Relaxed structures: CdHg2ZnTe4

In CdHg2ZnTe4, one Cd atom in 4 was replaced by Ga or In. All runs used one cell of 32 atoms, in which the atoms and the lattice relaxed.

CdHg2ZnTe4 (Pmm2), relaxed in PBE (VASP):
{"group": "Pmm2", "cell": {"a": 4.6, "b": 9.239, "c": 6.547}, "sites": [["Cd", "1c", 0.5, 0, 0.5006], ["Hg", "2g", 0, 0.2599, 0.9991], ["Te", "1a", 0, 0, 0.7582], ["Te", "1b", 0, 0.5, 0.7208], ["Te", "2h", 0.5, 0.2617, 0.2623], ["Zn", "1d", 0.5, 0.5, 0.4975]]}

Ga substituting for Cd in CdHg2ZnTe4 (Pmm2), 1 in 4, relaxed in PBE (VASP):
{"group": "Fmm2", "cell": {"a": 18.37, "b": 18.409, "c": 13.113}, "sites": [["Cd", "4a", 0, 0, 0.8755], ["Cd", "8d", 0.2472, 0, 0.3766], ["Ga", "4a", 0, 0, 0.3729], ["Hg", "16e", 0.1234, 0.1315, 0.1253], ["Hg", "16e", 0.1259, 0.1279, 0.6251], ["Te", "8c", 0, 0.1245, 0.4891], ["Te", "8c", 0, 0.133, 0.9919], ["Te", "8d", 0.1189, 0, 0.2506], ["Te", "8d", 0.1267, 0, 0.7493], ["Te", "16e", 0.1249, 0.2491, 0.7644], ["Te", "16e", 0.2494, 0.1307, 0.9943], ["Zn", "8b", 0.25, 0.25, 0.3763], ["Zn", "8c", 0, 0.2473, 0.3736]]}

In substituting for Cd in CdHg2ZnTe4 (Pmm2), 1 in 4, relaxed in PBE (VASP):
{"group": "Fmm2", "cell": {"a": 18.449, "b": 18.509, "c": 13.143}, "sites": [["Cd", "4a", 0, 0, 0.8749], ["Cd", "8d", 0.2496, 0, 0.3766], ["Hg", "16e", 0.1243, 0.1327, 0.1238], ["Hg", "16e", 0.1274, 0.1289, 0.627], ["In", "4a", 0, 0, 0.3736], ["Te", "8c", 0, 0.1312, 0.4952], ["Te", "8c", 0, 0.1316, 0.9924], ["Te", "8d", 0.1253, 0, 0.2444], ["Te", "8d", 0.1258, 0, 0.7482], ["Te", "16e", 0.1249, 0.2496, 0.7651], ["Te", "16e", 0.2498, 0.1309, 0.9934], ["Zn", "8b", 0.25, 0.25, 0.3761], ["Zn", "8c", 0, 0.2498, 0.3744]]}

In substituting for Cd in CdHg2ZnTe4 (Pmm2), 1 in 4, relaxed in r2SCAN (VASP):
{"group": "Fmm2", "cell": {"a": 18.234, "b": 18.311, "c": 13.003}, "sites": [["Cd", "4a", 0, 0, 0.8759], ["Cd", "8d", 0.2494, 0, 0.3758], ["Hg", "16e", 0.1243, 0.1332, 0.1237], ["Hg", "16e", 0.1271, 0.1293, 0.6272], ["In", "4a", 0, 0, 0.374], ["Te", "8c", 0, 0.1314, 0.4948], ["Te", "8c", 0, 0.1322, 0.9923], ["Te", "8d", 0.1248, 0, 0.2437], ["Te", "8d", 0.1254, 0, 0.7477], ["Te", "16e", 0.1253, 0.2496, 0.7656], ["Te", "16e", 0.2499, 0.1308, 0.9936], ["Zn", "8b", 0.25, 0.25, 0.3776], ["Zn", "8c", 0, 0.2498, 0.3731]]}
